Crystal record: CrPtPd6 (P4/mmm)

The starting structure is a calculated one from the Alexandria database (agm005755835).

How was it computed?
PBEsol: plane-wave DFT (our DFT code), gave the structure
HSE06: hybrid DFT (our DFT code), relaxed for itself
r2SCAN+SOC: meta-GGA DFT (VASP), at the PBEsol geometry

Computing times, on virtual CPUs of a shared Intel Xeon server
Method | k-points | One run
PBEsol (our DFT code) | 6×6×9 | 2 min on 1 CPU
r2SCAN (our DFT code) | 6×6×9 | 2.1 min on 1 CPU
r2SCAN+SOC (VASP) | 6×6×9 | not given
MS-B86bl (VASP) | 6×6×9 | not given
HSE06 (our DFT code) | 5×5×7 | 95 s on 8 CPUs
HSE03 (our DFT code) | 5×5×7 | 86 s on 8 CPUs
PBEsol+DMFT (w2dynamics) | 10×8×8 | not given
One run is the wall time to compute the 8-atom cell from scratch, at fixed geometry with those k-points, plus any analysis of its bands, orbitals and charges, which differs between methods. DMFT's k-points and times are for primitive cells, which can have fewer atoms, and one run covers its bands and all the iterations of its loop.

HSE06 tends to make a metal's bands too wide and its moments too large, so a GGA is often nearer to measurement. The density of states is a broadened average over interpolated bands, and can be 20% or more from the value at the Fermi level itself. Bulk CrPtPd6 was computed with parallel spins. At its relaxed geometry under PBEsol, the lower of two antiparallel starts ends within 15 meV per magnetic atom, so the true order is left open.

What does the calculation predict?
Property | Method and value
Formation energy (eV/atom) | PBEsol gives −0.040, HSE06 gives −0.147
Spin moment per atom (μB) | PBEsol gives 0.26, HSE06 gives 0.28, r2SCAN+SOC gives 0.30
Volume per atom (Å³) | PBEsol gives 14.38, HSE06 gives 14.94
Bulk modulus (GPa) | PBEsol gives 204
Density of states at E_F (states/eV per atom) | PBEsol gives 1.45, HSE06 gives 0.70, r2SCAN+SOC gives 1.33
Shear modulus (GPa) | PBEsol gives 71

It has no band gap in PBEsol, and the states at the Fermi level are mainly Pd d. It has none in HSE06 or HSE03 either. The machine-learned potential PET-OMat-S disagrees on the bulk modulus, giving 104 GPa. Dynamical mean-field theory (PBEsol+DMFT in w2dynamics; U = 4.5 eV and J = 0.7 eV on Cr d; U = 5.1 eV and J = 0.7 eV on Pd d) describes the paramagnet at 600 K. Such results depend on U and J. The paramagnet is a metal whose carriers scatter off the localised d electrons of Cr, so no mass enhancement is given. It has unscreened d moments of up to 4.1 μB.

What is known of its stability?
At 0 K, r2SCAN in our DFT code finds no imaginary vibration at the zone centre.

Where are the atoms?
data_CrPtPd6
_symmetry_space_group_name_H-M 'P4/mmm'
_symmetry_Int_Tables_number 123
_cell_length_a 5.455
_cell_length_b 5.455
_cell_length_c 3.867
_cell_angle_alpha 90
_cell_angle_beta 90
_cell_angle_gamma 90
loop_
_atom_site_label
_atom_site_fract_x
_atom_site_fract_y
_atom_site_fract_z
Cr1 0 0 0
Pd1 0 0.5 0
Pd2 0.2461 0.2461 0.5
Pt1 0.5 0.5 0